Relaxed structures: Zr8Al4CN3

In Zr8Al4CN3, one N atom in 9 (site 2 of 2) was replaced by F or P. All runs used one cell of 48 atoms, in which the atoms and the lattice relaxed.

Zr8Al4CN3 (P-3m1), relaxed in r2SCAN+D3(BJ)-ATM:
{"group": "P-3m1", "cell": {"a": 3.256, "c": 28.75}, "sites": [["Al", "2d", "1/3", "2/3", 0.3731], ["Al", "2d", "1/3", "2/3", 0.8758], ["C", "1b", 0, 0, 0.5], ["N", "1a", 0, 0, 0], ["N", "2c", 0, 0, 0.2488], ["Zr", "2d", "1/3", "2/3", 0.0443], ["Zr", "2d", "1/3", "2/3", 0.2042], ["Zr", "2d", "1/3", "2/3", 0.5446], ["Zr", "2d", "1/3", "2/3", 0.7076]]}

Zr8Al4CN3 (P-3m1), relaxed in HSEsol:
{"group": "P-3m1", "cell": {"a": 3.235, "c": 28.583}, "sites": [["Al", "2d", "1/3", "2/3", 0.373], ["Al", "2d", "1/3", "2/3", 0.8759], ["C", "1b", 0, 0, 0.5], ["N", "1a", 0, 0, 0], ["N", "2c", 0, 0, 0.2486], ["Zr", "2d", "1/3", "2/3", 0.0439], ["Zr", "2d", "1/3", "2/3", 0.2044], ["Zr", "2d", "1/3", "2/3", 0.5443], ["Zr", "2d", "1/3", "2/3", 0.7082]]}

F substituting for N (site 2 of 2) in Zr8Al4CN3 (P-3m1), 1 in 9, relaxed in r2SCAN:
{"group": "P31m", "cell": {"a": 5.655, "c": 28.929}, "sites": [["Al", "3c", 0, 0.3342, 0.1245], ["Al", "3c", 0, 0.3352, 0.6258], ["Al", "3c", 0, 0.6651, 0.877], ["Al", "3c", 0, 0.6666, 0.3727], ["C", "1a", 0, 0, 0.4993], ["C", "2b", "1/3", "2/3", 0.4991], ["F", "1a", 0, 0, 0.7515], ["N", "1a", 0, 0, 0.0006], ["N", "1a", 0, 0, 0.2487], ["N", "2b", "1/3", "2/3", 0.0009], ["N", "2b", "1/3", "2/3", 0.2487], ["N", "2b", "1/3", "2/3", 0.7513], ["Zr", "3c", 0, 0.3333, 0.4549], ["Zr", "3c", 0, 0.3334, 0.2922], ["Zr", "3c", 0, 0.3336, 0.9568], ["Zr", "3c", 0, 0.3517, 0.7978], ["Zr", "3c", 0, 0.6484, 0.7053], ["Zr", "3c", 0, 0.6666, 0.5437], ["Zr", "3c", 0, 0.6667, 0.2044], ["Zr", "3c", 0, 0.6668, 0.0448]]}

F substituting for N (site 2 of 2) in Zr8Al4CN3 (P-3m1), 1 in 9, relaxed in PBEsol:
{"group": "P31m", "cell": {"a": 5.617, "c": 28.714}, "sites": [["Al", "3c", 0, 0.3338, 0.1244], ["Al", "3c", 0, 0.3348, 0.6261], ["Al", "3c", 0, 0.6657, 0.8767], ["Al", "3c", 0, 0.6667, 0.3728], ["C", "1a", 0, 0, 0.4995], ["C", "2b", "1/3", "2/3", 0.4994], ["F", "1a", 0, 0, 0.7515], ["N", "1a", 0, 0, 0.0004], ["N", "1a", 0, 0, 0.2486], ["N", "2b", "1/3", "2/3", 0.0006], ["N", "2b", "1/3", "2/3", 0.2486], ["N", "2b", "1/3", "2/3", 0.7514], ["Zr", "3c", 0, 0.3333, 0.4552], ["Zr", "3c", 0, 0.3333, 0.2919], ["Zr", "3c", 0, 0.3335, 0.9568], ["Zr", "3c", 0, 0.351, 0.7972], ["Zr", "3c", 0, 0.6493, 0.7059], ["Zr", "3c", 0, 0.6667, 0.2046], ["Zr", "3c", 0, 0.6667, 0.5439], ["Zr", "3c", 0, 0.6668, 0.0444]]}

F substituting for N (site 2 of 2) in Zr8Al4CN3 (P-3m1), 1 in 9, relaxed in r2SCAN+D3(BJ)-ATM:
{"group": "P31m", "cell": {"a": 5.638, "c": 28.842}, "sites": [["Al", "3c", 0, 0.3341, 0.1245], ["Al", "3c", 0, 0.335, 0.6258], ["Al", "3c", 0, 0.6654, 0.8769], ["Al", "3c", 0, 0.6666, 0.3727], ["C", "1a", 0, 0, 0.4993], ["C", "2b", "1/3", "2/3", 0.4991], ["F", "1a", 0, 0, 0.7515], ["N", "1a", 0, 0, 0.0006], ["N", "1a", 0, 0, 0.2487], ["N", "2b", "1/3", "2/3", 0.0008], ["N", "2b", "1/3", "2/3", 0.2487], ["N", "2b", "1/3", "2/3", 0.7513], ["Zr", "3c", 0, 0.3333, 0.4548], ["Zr", "3c", 0, 0.3334, 0.2923], ["Zr", "3c", 0, 0.3336, 0.9567], ["Zr", "3c", 0, 0.3512, 0.7979], ["Zr", "3c", 0, 0.6489, 0.7052], ["Zr", "3c", 0, 0.6666, 0.5439], ["Zr", "3c", 0, 0.6667, 0.2043], ["Zr", "3c", 0, 0.6668, 0.0449]]}

F substituting for N (site 2 of 2) in Zr8Al4CN3 (P-3m1), 1 in 9, relaxed in HSEsol:
{"group": "P31m", "cell": {"a": 5.604, "c": 28.668}, "sites": [["Al", "3c", 0, 0.3342, 0.1244], ["Al", "3c", 0, 0.3366, 0.626], ["Al", "3c", 0, 0.6637, 0.8769], ["Al", "3c", 0, 0.6664, 0.3726], ["C", "1a", 0, 0, 0.4994], ["C", "2b", "1/3", "2/3", 0.4992], ["F", "1a", 0, 0, 0.7516], ["N", "1a", 0, 0, 0.0006], ["N", "1a", 0, 0, 0.2486], ["N", "2b", "1/3", "2/3", 0.0009], ["N", "2b", "1/3", "2/3", 0.2486], ["N", "2b", "1/3", "2/3", 0.7513], ["Zr", "3c", 0, 0.3333, 0.2918], ["Zr", "3c", 0, 0.3335, 0.4552], ["Zr", "3c", 0, 0.3336, 0.9571], ["Zr", "3c", 0, 0.3518, 0.7973], ["Zr", "3c", 0, 0.6486, 0.7059], ["Zr", "3c", 0, 0.6667, 0.5437], ["Zr", "3c", 0, 0.6667, 0.2045], ["Zr", "3c", 0, 0.6668, 0.0446]]}

F substituting for N (site 2 of 2) in Zr8Al4CN3 (P-3m1), 1 in 9, relaxed in HSE06:
{"group": "P31m", "cell": {"a": 5.638, "c": 28.815}, "sites": [["Al", "3c", 0, 0.3342, 0.1245], ["Al", "3c", 0, 0.3366, 0.6258], ["Al", "3c", 0, 0.6642, 0.8771], ["Al", "3c", 0, 0.6663, 0.3726], ["C", "1a", 0, 0, 0.4993], ["C", "2b", "1/3", "2/3", 0.4991], ["F", "1a", 0, 0, 0.7516], ["N", "1a", 0, 0, 0.0006], ["N", "1a", 0, 0, 0.2486], ["N", "2b", "1/3", "2/3", 0.0009], ["N", "2b", "1/3", "2/3", 0.2487], ["N", "2b", "1/3", "2/3", 0.7513], ["Zr", "3c", 0, 0.3333, 0.2918], ["Zr", "3c", 0, 0.3335, 0.4551], ["Zr", "3c", 0, 0.3336, 0.9571], ["Zr", "3c", 0, 0.3532, 0.7976], ["Zr", "3c", 0, 0.6474, 0.7057], ["Zr", "3c", 0, 0.6667, 0.5435], ["Zr", "3c", 0, 0.6667, 0.2044], ["Zr", "3c", 0, 0.6668, 0.0447]]}

P substituting for N (site 2 of 2) in Zr8Al4CN3 (P-3m1), 1 in 9, relaxed in r2SCAN:
{"group": "P31m", "cell": {"a": 5.703, "c": 28.894}, "sites": [["Al", "3c", 0, 0.3291, 0.6241], ["Al", "3c", 0, 0.333, 0.1251], ["Al", "3c", 0, 0.6658, 0.372], ["Al", "3c", 0, 0.6729, 0.8787], ["C", "1a", 0, 0, 0.498], ["C", "2b", "1/3", "2/3", 0.498], ["N", "1a", 0, 0, 0.0017], ["N", "1a", 0, 0, 0.2487], ["N", "2b", "1/3", "2/3", 0.0018], ["N", "2b", "1/3", "2/3", 0.2487], ["N", "2b", "1/3", "2/3", 0.7514], ["P", "1a", 0, 0, 0.7517], ["Zr", "3c", 0, 0.3334, 0.2917], ["Zr", "3c", 0, 0.3335, 0.454], ["Zr", "3c", 0, 0.3335, 0.9583], ["Zr", "3c", 0, 0.3557, 0.7987], ["Zr", "3c", 0, 0.6446, 0.7048], ["Zr", "3c", 0, 0.6667, 0.2046], ["Zr", "3c", 0, 0.6667, 0.5422], ["Zr", "3c", 0, 0.6669, 0.0457]]}

P substituting for N (site 2 of 2) in Zr8Al4CN3 (P-3m1), 1 in 9, relaxed in PBEsol:
{"group": "P31m", "cell": {"a": 5.661, "c": 28.712}, "sites": [["Al", "3c", 0, 0.3281, 0.6241], ["Al", "3c", 0, 0.3332, 0.1251], ["Al", "3c", 0, 0.6662, 0.3721], ["Al", "3c", 0, 0.6731, 0.8787], ["C", "1a", 0, 0, 0.498], ["C", "2b", "1/3", "2/3", 0.4981], ["N", "1a", 0, 0, 0.0018], ["N", "1a", 0, 0, 0.2486], ["N", "2b", "1/3", "2/3", 0.0019], ["N", "2b", "1/3", "2/3", 0.2486], ["N", "2b", "1/3", "2/3", 0.7515], ["P", "1a", 0, 0, 0.7516], ["Zr", "3c", 0, 0.3334, 0.2914], ["Zr", "3c", 0, 0.3335, 0.9587], ["Zr", "3c", 0, 0.3335, 0.4541], ["Zr", "3c", 0, 0.3566, 0.7985], ["Zr", "3c", 0, 0.6431, 0.705], ["Zr", "3c", 0, 0.6667, 0.2049], ["Zr", "3c", 0, 0.6667, 0.5421], ["Zr", "3c", 0, 0.6669, 0.0454]]}

P substituting for N (site 2 of 2) in Zr8Al4CN3 (P-3m1), 1 in 9, relaxed in r2SCAN+D3(BJ)-ATM:
{"group": "P31m", "cell": {"a": 5.687, "c": 28.806}, "sites": [["Al", "3c", 0, 0.3289, 0.6241], ["Al", "3c", 0, 0.333, 0.1251], ["Al", "3c", 0, 0.6659, 0.3721], ["Al", "3c", 0, 0.673, 0.8787], ["C", "1a", 0, 0, 0.498], ["C", "2b", "1/3", "2/3", 0.4981], ["N", "1a", 0, 0, 0.0017], ["N", "1a", 0, 0, 0.2487], ["N", "2b", "1/3", "2/3", 0.0018], ["N", "2b", "1/3", "2/3", 0.2487], ["N", "2b", "1/3", "2/3", 0.7514], ["P", "1a", 0, 0, 0.7517], ["Zr", "3c", 0, 0.3334, 0.2919], ["Zr", "3c", 0, 0.3335, 0.4539], ["Zr", "3c", 0, 0.3336, 0.9582], ["Zr", "3c", 0, 0.3555, 0.7988], ["Zr", "3c", 0, 0.6446, 0.7046], ["Zr", "3c", 0, 0.6667, 0.5424], ["Zr", "3c", 0, 0.6667, 0.2045], ["Zr", "3c", 0, 0.6669, 0.0458]]}

P substituting for N (site 2 of 2) in Zr8Al4CN3 (P-3m1), 1 in 9, relaxed in HSEsol:
{"group": "P31m", "cell": {"a": 5.65, "c": 28.653}, "sites": [["Al", "3c", 0, 0.3295, 0.6243], ["Al", "3c", 0, 0.3328, 0.125], ["Al", "3c", 0, 0.6658, 0.3719], ["Al", "3c", 0, 0.6727, 0.8787], ["C", "1a", 0, 0, 0.498], ["C", "2b", "1/3", "2/3", 0.4981], ["N", "1a", 0, 0, 0.0017], ["N", "1a", 0, 0, 0.2485], ["N", "2b", "1/3", "2/3", 0.0018], ["N", "2b", "1/3", "2/3", 0.2486], ["N", "2b", "1/3", "2/3", 0.7515], ["P", "1a", 0, 0, 0.7519], ["Zr", "3c", 0, 0.3334, 0.9587], ["Zr", "3c", 0, 0.3334, 0.2913], ["Zr", "3c", 0, 0.3336, 0.4541], ["Zr", "3c", 0, 0.3562, 0.7986], ["Zr", "3c", 0, 0.6442, 0.7052], ["Zr", "3c", 0, 0.6667, 0.2047], ["Zr", "3c", 0, 0.6668, 0.5421], ["Zr", "3c", 0, 0.6669, 0.0454]]}

P substituting for N (site 2 of 2) in Zr8Al4CN3 (P-3m1), 1 in 9, relaxed in HSE06:
{"group": "P31m", "cell": {"a": 5.684, "c": 28.792}, "sites": [["Al", "3c", 0, 0.3296, 0.6242], ["Al", "3c", 0, 0.3327, 0.125], ["Al", "3c", 0, 0.6659, 0.372], ["Al", "3c", 0, 0.6726, 0.8787], ["C", "1a", 0, 0, 0.498], ["C", "2b", "1/3", "2/3", 0.4981], ["N", "1a", 0, 0, 0.0017], ["N", "1a", 0, 0, 0.2486], ["N", "2b", "1/3", "2/3", 0.0018], ["N", "2b", "1/3", "2/3", 0.2486], ["N", "2b", "1/3", "2/3", 0.7515], ["P", "1a", 0, 0, 0.7517], ["Zr", "3c", 0, 0.3335, 0.2913], ["Zr", "3c", 0, 0.3335, 0.9586], ["Zr", "3c", 0, 0.3336, 0.4542], ["Zr", "3c", 0, 0.3555, 0.7986], ["Zr", "3c", 0, 0.6442, 0.7051], ["Zr", "3c", 0, 0.6667, 0.2046], ["Zr", "3c", 0, 0.6668, 0.542], ["Zr", "3c", 0, 0.6669, 0.0455]]}
